Relaxed structures: LaRu2Si2

In LaRu2Si2, every La atom was replaced by Y or Lu. Each began in the structure of LaRu2Si2, and the atoms and the lattice relaxed within its symmetry.

LaRu2Si2 (I4/mmm), relaxed in PBEsol (VASP):
{"group": "I4/mmm", "cell": {"a": 4.199, "c": 9.849}, "sites": [["La", "2a", 0, 0, 0], ["Ru", "4d", 0, 0.5, 0.25], ["Si", "4e", 0, 0, 0.3623]]}

LaRu2Si2 (I4/mmm), relaxed in LDA (GPAW):
{"group": "I4/mmm", "cell": {"a": 4.173, "c": 9.793}, "sites": [["La", "2a", 0, 0, 0], ["Ru", "4d", 0, 0.5, 0.25], ["Si", "4e", 0, 0, 0.3626]]}

YRu2Si2 (I4/mmm), relaxed in PBEsol (VASP):
{"group": "I4/mmm", "cell": {"a": 4.138, "c": 9.499}, "sites": [["Ru", "4d", 0, 0.5, 0.25], ["Si", "4e", 0, 0, 0.3687], ["Y", "2a", 0, 0, 0]]}

LuRu2Si2 (I4/mmm), relaxed in PBEsol (VASP):
{"group": "I4/mmm", "cell": {"a": 4.114, "c": 9.398}, "sites": [["Lu", "2a", 0, 0, 0], ["Ru", "4d", 0, 0.5, 0.25], ["Si", "4e", 0, 0, 0.3707]]}

LuRu2Si2 (I4/mmm), relaxed in LDA (GPAW):
{"group": "I4/mmm", "cell": {"a": 4.081, "c": 9.344}, "sites": [["Lu", "2a", 0, 0, 0], ["Ru", "4d", 0, 0.5, 0.25], ["Si", "4e", 0, 0, 0.3714]]}

LuRu2Si2 (I4/mmm), relaxed in r2SCAN (VASP):
{"group": "I4/mmm", "cell": {"a": 4.146, "c": 9.423}, "sites": [["Lu", "2a", 0, 0, 0], ["Ru", "4d", 0, 0.5, 0.25], ["Si", "4e", 0, 0, 0.3697]]}

LuRu2Si2 (I4/mmm), held on the lattice of LaRu2Si2, relaxed in PBEsol (VASP):
{"group": "I4/mmm", "cell": {"a": 4.199, "c": 9.849}, "sites": [["Lu", "2a", 0, 0, 0], ["Ru", "4d", 0, 0.5, 0.25], ["Si", "4e", 0, 0, 0.3664]]}

LuRu2Si2 (I4/mmm), held on the lattice of LaRu2Si2, relaxed in r2SCAN (VASP):
{"group": "I4/mmm", "cell": {"a": 4.234, "c": 9.983}, "sites": [["Lu", "2a", 0, 0, 0], ["Ru", "4d", 0, 0.5, 0.25], ["Si", "4e", 0, 0, 0.3638]]}
